Crystal record: MgHg2Zn3S6 (Cm)

MgHg2Zn3S6 was derived from MgHg2Zn3Te6 (Cm; itself made from ZnTe by substitution) by replacing Te by S.

Method
Quantum ESPRESSO relaxed the cell in PBEsol, with GBRV 1.5 ultrasoft PBEsol pseudopotentials, cutoffs of 45 Ry for the orbitals and 360 Ry for the density, and Gaussian smearing of 0.02 eV. That geometry also served for the hybrid HSE06@PBE (GPAW). A copy was also relaxed with the machine-learned potential PET-OMAD-S.

Computing times, on virtual CPUs of a shared Intel Xeon server
Method | k-points | One run
PBEsol (Quantum ESPRESSO) | 7×4×7 | 2.7 min on 16 CPUs
mBJ (VASP) | 7×4×7 | not given
HSE06@PBE (GPAW) | 4×3×4 | not given
PET-OMAD-S | n/a | under 1 s on 1 CPU
One run is the wall time to compute the 12-atom cell from scratch, at fixed geometry with those k-points, plus any analysis of its bands, orbitals and charges, which differs between methods.

Spin-orbit coupling is left out of the properties listed below, though the crystal holds Hg. The formation energy's elemental references include the S8 molecule.

Structure
The crystal is monoclinic (Cm). Its primitive cell in POSCAR format:
MgHg2Zn3S6
1.0
0 3.9185 0
-0.0124 0 6.4103
10.3424 -1.9593 -0.0195
Mg Zn S Hg
1 3 6 2
Direct
0.5613 0.4999 0.1226
0.1174 0.0005 0.2348
0.2196 0.5012 0.4392
0.7718 0.0017 0.5437
0.4497 0.608 0.8994
0.5663 0.1182 0.1327
0.1158 0.637 0.2317
0.2229 0.1338 0.4457
0.7667 0.6355 0.5335
0.8788 0.1083 0.7577
0.4492 0.003 0.8985
0.8803 0.5029 0.7606

Stability
At 0 K, PET-OMAD-S finds no imaginary vibration in a supercell of 48 atoms.

Properties
Property | PBEsol | HSE06@PBE | PET-OMAD-S
Band gap (eV) | 0.86 | 1.96 | n/a
Formation energy (eV/atom) | −0.686 | n/a | −0.694
Volume per atom (Å³) | 21.65 | n/a | 21.62
Bulk modulus (GPa) | n/a | n/a | 65

In PBEsol the gap is direct; the valence edge is mainly S p; the conduction edge is mainly Hg s, S s and Zn s.